Relaxed structures: ScHf3

Films of ScHf3 were cut with (0001) or (10-10) faces. Each has the bulk's composition, and bare surfaces. The in-plane lattice was held at the bulk's, and all atoms relaxed.

The (10-10) surface of ScHf3 (P63/mmc), 11.1 Å film, relaxed in PBE (GPAW):
16
Lattice="6.447 0 0 0 5.0517 0 0 0 22.291" pbc="T T F"
Sc 0 1.263 6.496
Hf 3.223 1.263 6.583
Hf 1.642 3.789 7.536
Hf 4.805 3.789 7.536
Hf 1.613 1.263 9.237
Hf 4.834 1.263 9.237
Sc 0 3.789 10.234
Hf 3.223 3.789 10.235
Hf 0 1.263 12.056
Sc 3.223 1.263 12.057
Hf 1.61 3.789 13.054
Hf 4.836 3.789 13.054
Hf 1.581 1.263 14.755
Hf 4.866 1.263 14.755
Hf 0 3.789 15.708
Sc 3.223 3.789 15.795
